Relaxed structures: BeSnPAs

In BeSnPAs, one Sn atom in 10 was replaced by In, Pb or Bi. All runs used one cell of 40 atoms, in which the atoms and the lattice relaxed.

BeSnPAs (I212121), relaxed in vdW-DF3-opt2 (Quantum ESPRESSO):
{"group": "I2_12_12_1", "cell": {"a": 5.511, "b": 5.516, "c": 11.109}, "sites": [["As", "4a", 0.1876, 0, 0.75], ["Be", "4c", 0, 0.25, 0.883], ["P", "4b", 0.25, 0.4489, 0], ["Sn", "4c", 0, 0.25, 0.3766]]}

BeSnPAs (I212121), relaxed in HISS (our DFT code):
{"group": "I2_12_12_1", "cell": {"a": 5.474, "b": 5.476, "c": 11.02}, "sites": [["As", "4a", 0.1959, 0, 0.25], ["Be", "4c", 0, 0.25, 0.3819], ["P", "4b", 0.25, 0.4554, 0.5], ["Sn", "4c", 0, 0.25, 0.877]]}

In substituting for Sn in BeSnPAs (I212121), 1 in 10, relaxed in r2SCAN (our DFT code):
{"group": "C2", "cell": {"a": 17.412, "b": 11.067, "c": 12.317, "beta": 134.96}, "sites": [["As", "4c", 0.0271, 0.4995, 0.6656], ["As", "4c", 0.0738, 0.9999, 0.7345], ["As", "4c", 0.1273, 0.0007, 0.0661], ["As", "4c", 0.1731, 0.4999, 0.1343], ["As", "4c", 0.2277, 0.5007, 0.4646], ["Be", "2a", 0, 0.8678, 0], ["Be", "2b", 0, 0.6319, 0.5], ["Be", "4c", 0.0992, 0.1304, 0.8983], ["Be", "4c", 0.1018, 0.3678, 0.4022], ["Be", "4c", 0.1995, 0.8671, 0.8011], ["Be", "4c", 0.1997, 0.634, 0.2991], ["In", "2b", 0, 0.1285, 0.5], ["P", "4c", 0.041, 0.25, 0.2104], ["P", "4c", 0.0587, 0.7499, 0.19], ["P", "4c", 0.1405, 0.7502, 0.6096], ["P", "4c", 0.1611, 0.2506, 0.5908], ["P", "4c", 0.2389, 0.2494, 0.0072], ["Sn", "2a", 0, 0.3728, 0], ["Sn", "4c", 0.098, 0.8744, 0.3986], ["Sn", "4c", 0.1007, 0.6267, 0.9002], ["Sn", "4c", 0.2, 0.3719, 0.7979], ["Sn", "4c", 0.2005, 0.1265, 0.3012]]}

In substituting for Sn in BeSnPAs (I212121), 1 in 10, relaxed in PBEsol (our DFT code):
{"group": "C2", "cell": {"a": 17.304, "b": 11.015, "c": 12.243, "beta": 134.96}, "sites": [["As", "4c", 0.0253, 0.4995, 0.6629], ["As", "4c", 0.0755, 0.0002, 0.7368], ["As", "4c", 0.1255, 0.0007, 0.0634], ["As", "4c", 0.175, 0.4999, 0.1371], ["As", "4c", 0.2259, 0.5006, 0.4618], ["Be", "2a", 0, 0.8674, 0], ["Be", "2b", 0, 0.6325, 0.5], ["Be", "4c", 0.099, 0.131, 0.8982], ["Be", "4c", 0.1017, 0.3674, 0.4021], ["Be", "4c", 0.1995, 0.6343, 0.2989], ["Be", "4c", 0.1996, 0.8666, 0.8013], ["In", "2b", 0, 0.1283, 0.5], ["P", "4c", 0.0405, 0.2501, 0.2111], ["P", "4c", 0.0592, 0.7499, 0.1894], ["P", "4c", 0.1399, 0.7502, 0.6103], ["P", "4c", 0.1613, 0.2502, 0.59], ["P", "4c", 0.2381, 0.2494, 0.0077], ["Sn", "2a", 0, 0.373, 0], ["Sn", "4c", 0.098, 0.8745, 0.3986], ["Sn", "4c", 0.1009, 0.6266, 0.9003], ["Sn", "4c", 0.2, 0.372, 0.7979], ["Sn", "4c", 0.2006, 0.1263, 0.3013]]}

Pb substituting for Sn in BeSnPAs (I212121), 1 in 10, relaxed in r2SCAN (our DFT code):
{"group": "C2", "cell": {"a": 17.44, "b": 11.107, "c": 12.334, "beta": 134.98}, "sites": [["As", "4c", 0.0389, 0.7496, 0.2119], ["As", "4c", 0.0608, 0.2507, 0.1877], ["As", "4c", 0.1385, 0.25, 0.6113], ["As", "4c", 0.1662, 0.7461, 0.5915], ["As", "4c", 0.2377, 0.7508, 0.0099], ["Be", "2a", 0, 0.1179, 0], ["Be", "2b", 0, 0.3821, 0.5], ["Be", "4c", 0.0994, 0.8824, 0.9004], ["Be", "4c", 0.1006, 0.6166, 0.3998], ["Be", "4c", 0.1991, 0.3823, 0.2984], ["Be", "4c", 0.2006, 0.1192, 0.8015], ["P", "4c", 0.0311, 0.5, 0.6716], ["P", "4c", 0.0706, 0.0036, 0.7345], ["P", "4c", 0.1307, 0.9993, 0.0721], ["P", "4c", 0.169, 0.5006, 0.128], ["P", "4c", 0.2317, 0.4993, 0.4713], ["Pb", "2b", 0, 0.8757, 0.5], ["Sn", "2a", 0, 0.6234, 0], ["Sn", "4c", 0.0998, 0.1241, 0.3994], ["Sn", "4c", 0.1005, 0.3771, 0.9003], ["Sn", "4c", 0.2002, 0.8764, 0.3007], ["Sn", "4c", 0.2006, 0.6223, 0.8007]]}

Pb substituting for Sn in BeSnPAs (I212121), 1 in 10, relaxed in PBEsol (our DFT code):
{"group": "C2", "cell": {"a": 17.327, "b": 11.06, "c": 12.255, "beta": 134.96}, "sites": [["As", "4c", 0.0381, 0.7496, 0.2129], ["As", "4c", 0.0619, 0.2507, 0.1868], ["As", "4c", 0.1376, 0.2501, 0.6123], ["As", "4c", 0.1671, 0.7461, 0.5907], ["As", "4c", 0.2367, 0.7508, 0.0107], ["Be", "2a", 0, 0.1174, 0], ["Be", "2b", 0, 0.3825, 0.5], ["Be", "4c", 0.0993, 0.8828, 0.9003], ["Be", "4c", 0.1006, 0.616, 0.3998], ["Be", "4c", 0.1992, 0.3829, 0.2983], ["Be", "4c", 0.2007, 0.1187, 0.8015], ["P", "4c", 0.0299, 0.4999, 0.6697], ["P", "4c", 0.0718, 0.0037, 0.7362], ["P", "4c", 0.1295, 0.9993, 0.0701], ["P", "4c", 0.1702, 0.5006, 0.1297], ["P", "4c", 0.2305, 0.4993, 0.4695], ["Pb", "2b", 0, 0.8755, 0.5], ["Sn", "2a", 0, 0.6235, 0], ["Sn", "4c", 0.0999, 0.1243, 0.3994], ["Sn", "4c", 0.1004, 0.3769, 0.9003], ["Sn", "4c", 0.2002, 0.8763, 0.3007], ["Sn", "4c", 0.2006, 0.6224, 0.8007]]}

Pb substituting for Sn in BeSnPAs (I212121), 1 in 10, relaxed in vdW-DF3-opt2 (Quantum ESPRESSO):
{"group": "C2", "cell": {"a": 17.456, "b": 11.129, "c": 12.347, "beta": 134.97}, "sites": [["As", "4c", 0.0379, 0.7496, 0.2129], ["As", "4c", 0.0619, 0.2507, 0.1867], ["As", "4c", 0.1375, 0.25, 0.6124], ["As", "4c", 0.1673, 0.7461, 0.5905], ["As", "4c", 0.2366, 0.7508, 0.0109], ["Be", "2a", 0, 0.117, 0], ["Be", "2b", 0, 0.383, 0.5], ["Be", "4c", 0.0993, 0.8833, 0.9004], ["Be", "4c", 0.1006, 0.6156, 0.3997], ["Be", "4c", 0.1992, 0.3833, 0.2983], ["Be", "4c", 0.2007, 0.1183, 0.8015], ["P", "4c", 0.0296, 0.4999, 0.6693], ["P", "4c", 0.072, 0.0036, 0.7366], ["P", "4c", 0.1293, 0.9994, 0.0699], ["P", "4c", 0.1705, 0.5006, 0.1301], ["P", "4c", 0.2302, 0.4993, 0.469], ["Pb", "2b", 0, 0.8754, 0.5], ["Sn", "2a", 0, 0.6236, 0], ["Sn", "4c", 0.0999, 0.1243, 0.3995], ["Sn", "4c", 0.1004, 0.3768, 0.9002], ["Sn", "4c", 0.2002, 0.8763, 0.3008], ["Sn", "4c", 0.2005, 0.6225, 0.8006]]}

Pb substituting for Sn in BeSnPAs (I212121), 1 in 10, relaxed in HISS (our DFT code):
{"group": "C2", "cell": {"a": 17.336, "b": 11.036, "c": 12.26, "beta": 134.99}, "sites": [["As", "4c", 0.0395, 0.7497, 0.2113], ["As", "4c", 0.0602, 0.2507, 0.1884], ["As", "4c", 0.1391, 0.25, 0.6106], ["As", "4c", 0.165, 0.7467, 0.5918], ["As", "4c", 0.2385, 0.7507, 0.0095], ["Be", "2a", 0, 0.1181, 0], ["Be", "2b", 0, 0.3819, 0.5], ["Be", "4c", 0.0995, 0.8821, 0.9004], ["Be", "4c", 0.1005, 0.6169, 0.3999], ["Be", "4c", 0.1992, 0.3821, 0.2986], ["Be", "4c", 0.2005, 0.1192, 0.8013], ["P", "4c", 0.0322, 0.5, 0.6732], ["P", "4c", 0.0693, 0.0031, 0.7322], ["P", "4c", 0.1319, 0.9993, 0.0736], ["P", "4c", 0.1679, 0.5005, 0.1264], ["P", "4c", 0.2327, 0.4994, 0.473], ["Pb", "2b", 0, 0.8761, 0.5], ["Sn", "2a", 0, 0.6232, 0], ["Sn", "4c", 0.0999, 0.1238, 0.3994], ["Sn", "4c", 0.1004, 0.3773, 0.9003], ["Sn", "4c", 0.2002, 0.8767, 0.3007], ["Sn", "4c", 0.2006, 0.6222, 0.8007]]}

Bi substituting for Sn in BeSnPAs (I212121), 1 in 10, spin-polarized, relaxed in r2SCAN (our DFT code):
{"group": "C2", "cell": {"a": 17.458, "b": 11.113, "c": 12.341, "beta": 134.84}, "sites": [["As", "4c", 0.0274, 0.5008, 0.889], ["As", "4c", 0.0752, 0.0071, 0.9068], ["As", "4c", 0.1261, 0.9988, 0.6873], ["As", "4c", 0.1728, 0.5011, 0.7118], ["As", "4c", 0.2281, 0.4986, 0.4912], ["Be", "2a", 0, 0.3686, 0], ["Be", "2b", 0, 0.1322, 0.5], ["Be", "4c", 0.0981, 0.8675, 0.7973], ["Be", "4c", 0.1022, 0.6299, 0.3035], ["Be", "4c", 0.1962, 0.3679, 0.5971], ["Be", "4c", 0.2014, 0.1347, 0.1009], ["Bi", "2a", 0, 0.8694, 0], ["P", "4c", 0.0417, 0.7493, 0.3724], ["P", "4c", 0.0575, 0.2511, 0.4265], ["P", "4c", 0.1405, 0.251, 0.1716], ["P", "4c", 0.172, 0.7421, 0.2452], ["P", "4c", 0.2385, 0.7514, 0.9701], ["Sn", "2b", 0, 0.6269, 0.5], ["Sn", "4c", 0.1006, 0.1284, 0.3011], ["Sn", "4c", 0.1015, 0.3737, 0.8022], ["Sn", "4c", 0.2001, 0.8732, 0.5995], ["Sn", "4c", 0.2017, 0.6249, 0.1015]]}

Bi substituting for Sn in BeSnPAs (I212121), 1 in 10, spin-polarized, relaxed in PBEsol (our DFT code):
{"group": "C2", "cell": {"a": 17.345, "b": 11.061, "c": 12.262, "beta": 134.87}, "sites": [["As", "4c", 0.0254, 0.5004, 0.8878], ["As", "4c", 0.0774, 0.0072, 0.907], ["As", "4c", 0.1242, 0.999, 0.6866], ["As", "4c", 0.1749, 0.5011, 0.7131], ["As", "4c", 0.2261, 0.4989, 0.4901], ["Be", "2a", 0, 0.3679, 0], ["Be", "2b", 0, 0.1327, 0.5], ["Be", "4c", 0.098, 0.8664, 0.7971], ["Be", "4c", 0.1016, 0.6304, 0.3028], ["Be", "4c", 0.1969, 0.3677, 0.598], ["Be", "4c", 0.2013, 0.1351, 0.1008], ["Bi", "2a", 0, 0.8709, 0], ["P", "4c", 0.0411, 0.7491, 0.3706], ["P", "4c", 0.0588, 0.251, 0.4293], ["P", "4c", 0.1399, 0.251, 0.1696], ["P", "4c", 0.1714, 0.7424, 0.2454], ["P", "4c", 0.2378, 0.7512, 0.9682], ["Sn", "2b", 0, 0.6264, 0.5], ["Sn", "4c", 0.1007, 0.1284, 0.3012], ["Sn", "4c", 0.1013, 0.3735, 0.8018], ["Sn", "4c", 0.2001, 0.8735, 0.5996], ["Sn", "4c", 0.2013, 0.6247, 0.1009]]}

Bi substituting for Sn in BeSnPAs (I212121), 1 in 10, spin-polarized, relaxed in HISS (our DFT code):
{"group": "C2", "cell": {"a": 17.351, "b": 11.044, "c": 12.261, "beta": 134.79}, "sites": [["As", "4c", 0.0287, 0.5011, 0.8897], ["As", "4c", 0.0736, 0.0068, 0.9068], ["As", "4c", 0.1272, 0.9986, 0.6879], ["As", "4c", 0.1714, 0.5011, 0.711], ["As", "4c", 0.2292, 0.4987, 0.4917], ["Be", "2a", 0, 0.3689, 0], ["Be", "2b", 0, 0.132, 0.5], ["Be", "4c", 0.098, 0.8676, 0.7976], ["Be", "4c", 0.1023, 0.6298, 0.3036], ["Be", "4c", 0.1957, 0.3681, 0.5963], ["Be", "4c", 0.2014, 0.1345, 0.1012], ["Bi", "2a", 0, 0.8681, 0], ["P", "4c", 0.0424, 0.7494, 0.3741], ["P", "4c", 0.0566, 0.2512, 0.4242], ["P", "4c", 0.1411, 0.2512, 0.1734], ["P", "4c", 0.1723, 0.7421, 0.2448], ["P", "4c", 0.2391, 0.7513, 0.9718], ["Sn", "2b", 0, 0.6272, 0.5], ["Sn", "4c", 0.1007, 0.1286, 0.3011], ["Sn", "4c", 0.1016, 0.3735, 0.8025], ["Sn", "4c", 0.2001, 0.873, 0.5996], ["Sn", "4c", 0.2019, 0.6251, 0.1019]]}
